Computed properties of Cu4SSeTe2 (P3m1)

This crystal was modelled from Zn4SSeTe2 (P3m1; itself made from ZnS by substitution) by replacing Zn by Cu.

Structure relaxed by PBE in the program VASP. Relaxed separately: the machine-learned potential MACE-MPA-0.

Computing times, on virtual CPUs of a shared server
Method | k-points | One run
PBE (VASP) | 10×10×3 | 3.6 min on 1 CPU
MACE-MPA-0 | n/a | under 1 s on 1 CPU
One run is the wall time to compute the 8-atom cell from scratch, at fixed geometry with those k-points, plus any analysis of its bands, orbitals and charges, which differs between methods.

The density of states is a broadened average over interpolated bands, and can be 20% or more from the value at the Fermi level itself. The formation energy's elemental references include the S8 molecule.

The crystal is trigonal (P3m1). Its primitive cell in fractional coordinates:
a, b, c = 3.885, 3.885, 13.529 Å; α, β, γ = 90°, 90°, 120°
S 0 0 0.201
Cu 0.6667 0.3333 0.7577
Cu 0.3333 0.6667 0.2389
Cu 0 0 0.4797
Cu 0 0 0.0376
Se 0.3333 0.6667 0.4223
Te 0.6667 0.3333 0.9437
Te 0 0 0.6691

Formation energy (eV/atom): PBE gives −0.078, MACE-MPA-0 gives −0.098
Volume per atom (Å³): PBE gives 22.10, MACE-MPA-0 gives 22.45
Bulk modulus (GPa): MACE-MPA-0 gives 56
Density of states at E_F (states/eV per atom): PBE gives 0.76

It has no band gap in PBE, and the states at the Fermi level are mainly Cu d and Te p.

At 0 K, MACE-MPA-0 finds no imaginary vibration in a supercell of 32 atoms.